Relaxed structures: BaSrPb2O6

Shear strain was applied to BaSrPb2O6 between [100] and [010]. The strain is the decrease of the right angle between them, in hundredths of a radian. Indices refer to the conventional cell of the ordered crystal (Imm2). Only the atoms relaxed in the strained cells.

BaSrPb2O6 (Imm2), relaxed in PBEsol (VASP):
{"group": "Imm2", "cell": {"a": 5.993, "b": 8.457, "c": 6.052}, "sites": [["Ba", "2a", 0, 0, 0.0065], ["O", "2a", 0, 0, 0.5746], ["O", "2b", 0, 0.5, 0.3976], ["O", "8e", 0.2384, 0.302, 0.7611], ["Pb", "4d", 0, 0.2508, 0.4982], ["Sr", "2b", 0, 0.5, 0.9806]]}

BaSrPb2O6 (Imm2), +1.5% shear strain between [100] and [010], relaxed in PBEsol (VASP):
{"group": "C2", "cell": {"a": 10.291, "b": 6.052, "c": 5.993, "beta": 124.75}, "sites": [["Ba", "2a", 0, 0.0064, 0], ["O", "2a", 0, 0.5744, 0], ["O", "2b", 0, 0.8977, 0.5], ["O", "4c", 0.1971, 0.2561, 0.4539], ["O", "4c", 0.1992, 0.2661, 0.9328], ["Pb", "4c", 0.2492, 0.9982, 0.7492], ["Sr", "2b", 0, 0.4807, 0.5]]}

BaSrPb2O6 (Imm2), +3% shear strain between [100] and [010], relaxed in PBEsol (VASP):
{"group": "C2", "cell": {"a": 10.218, "b": 6.052, "c": 5.993, "beta": 124.17}, "sites": [["Ba", "2a", 0, 0.006, 0], ["O", "2a", 0, 0.574, 0], ["O", "2b", 0, 0.8979, 0.5], ["O", "4c", 0.1965, 0.2514, 0.4489], ["O", "4c", 0.2006, 0.271, 0.9294], ["Pb", "4c", 0.2492, 0.9982, 0.7492], ["Sr", "2b", 0, 0.4809, 0.5]]}

BaSrPb2O6 (Imm2), +4.5% shear strain between [100] and [010], relaxed in PBEsol (VASP):
{"group": "C2", "cell": {"a": 10.145, "b": 6.052, "c": 5.994, "beta": 123.6}, "sites": [["Ba", "2a", 0, 0.0053, 0], ["O", "2a", 0, 0.5732, 0], ["O", "2b", 0, 0.8981, 0.5], ["O", "4c", 0.1962, 0.2465, 0.444], ["O", "4c", 0.2025, 0.2764, 0.926], ["Pb", "4c", 0.2492, 0.9982, 0.7492], ["Sr", "2b", 0, 0.4812, 0.5]]}
